Relaxed structures: Li2AgCl3

One point defect at a time was put into Li2AgCl3: Cl interstitial; Ag interstitial; F interstitial. The perfect cell has 30 atoms. Its lattice was held, and the atoms relaxed.

A neutral Cl interstitial in Li2AgCl3 (Immm), 30-atom cell, spin-polarized, relaxed in PBEsol (VASP):
31
Lattice="-5.5931 2.6186 -5.5082 5.5931 2.6186 -5.5082 0 -5.2371 -7.3443" pbc="T T T"
Ag 0 0.267 -14.824
Li -2.081 -2.452 -12.969
Li 2.081 -2.452 -12.969
Cl -1.873 -0.081 -12.951
Cl 1.873 -0.081 -12.951
Cl 0 2.513 -11.478
Cl -3.305 -2.5 -11.011
Cl 3.305 -2.5 -11.011
Li -3.638 -0.068 -10.971
Li 3.638 -0.068 -10.971
Ag 0 0.076 -10.904
Cl 0 -2.387 -10.413
Ag 0 4.9 -10.449
Li -2.092 2.418 -9.082
Li 2.092 2.418 -9.082
Li -1.859 -2.681 -8.988
Li 1.859 -2.681 -8.988
Cl -1.922 -0.029 -8.996
Cl 1.922 -0.029 -8.996
Cl 0 3.12 -8.369
Li -3.744 0.006 -7.398
Li 3.744 0.006 -7.398
Cl -3.711 2.583 -7.338
Cl 3.711 2.583 -7.338
Cl 0 -2.915 -7.155
Ag 0 -0.35 -7.171
Cl 0 1.81 -5.867
Cl -2.274 -0.332 -5.502
Cl 2.274 -0.332 -5.502
Cl 0 -2.433 -3.806
Ag 0 0.361 -3.749

A neutral Ag interstitial in Li2AgCl3 (Immm), 30-atom cell, relaxed in PBEsol (VASP):
31
Lattice="-5.5931 2.6186 -5.5082 5.5931 2.6186 -5.5082 0 -5.2371 -7.3443" pbc="T T T"
Ag 0 0.058 -14.675
Cl -1.967 -0.025 -12.834
Cl 1.967 -0.025 -12.834
Li -1.97 -2.365 -12.717
Li 1.97 -2.365 -12.717
Cl -3.61 -2.647 -11.052
Cl 3.61 -2.647 -11.052
Li -3.802 0.041 -11.056
Li 3.802 0.041 -11.056
Cl 0 2.698 -11.115
Cl 0 -2.459 -10.9
Ag 0 0.155 -10.896
Li -1.976 -2.635 -9.171
Li 1.976 -2.635 -9.171
Cl -2.233 -0.159 -9.194
Cl 2.233 -0.159 -9.194
Li -1.824 2.711 -9.217
Li 1.824 2.711 -9.217
Ag 0 -0.052 -8.035
Cl 0 2.67 -7.521
Ag 0 -5.182 -7.429
Li -3.765 -0.008 -7.359
Li 3.765 -0.008 -7.359
Cl 0 -2.622 -7.334
Cl -3.332 2.613 -7.312
Cl 3.332 2.613 -7.312
Cl -2.264 -0.198 -5.512
Cl 2.264 -0.198 -5.512
Ag 0 0.93 -5.495
Cl 0 -2.584 -3.709
Ag 0 -0.05 -2.963

A neutral F interstitial in Li2AgCl3 (Immm), 30-atom cell, spin-polarized, relaxed in PBEsol (VASP):
31
Lattice="-5.5931 2.6186 -5.5082 5.5931 2.6186 -5.5082 0 -5.2371 -7.3443" pbc="T T T"
Ag 0 0.123 -14.931
Cl -1.841 -0.109 -12.908
Cl 1.841 -0.109 -12.908
Cl 0 2.579 -11.252
Cl -3.419 -2.602 -11.096
Cl 3.419 -2.602 -11.096
Li -3.634 -0.057 -11.023
Li 3.634 -0.057 -11.023
Ag 0 0.037 -10.911
Ag 0 5.168 -10.881
Cl 0 -2.438 -10.379
Li -2.013 2.621 -9.205
Li 2.013 2.621 -9.205
Cl -1.985 -0.013 -9.064
Cl 1.985 -0.013 -9.064
Li -1.909 -2.646 -9.009
Li 1.909 -2.646 -9.009
Cl 0 2.873 -8.005
Li -3.764 -0.005 -7.363
Li 3.764 -0.005 -7.363
Ag 0 0.073 -7.271
Cl -3.648 2.591 -7.334
Cl 3.648 2.591 -7.334
Cl 0 -2.702 -7.101
Li -1.628 2.527 -5.589
Li 1.628 2.527 -5.589
Cl -2.132 -0.255 -5.541
Cl 2.132 -0.255 -5.541
F 0 1.745 -5.531
Cl 0 -2.577 -3.697
Ag 0 0.182 -3.681
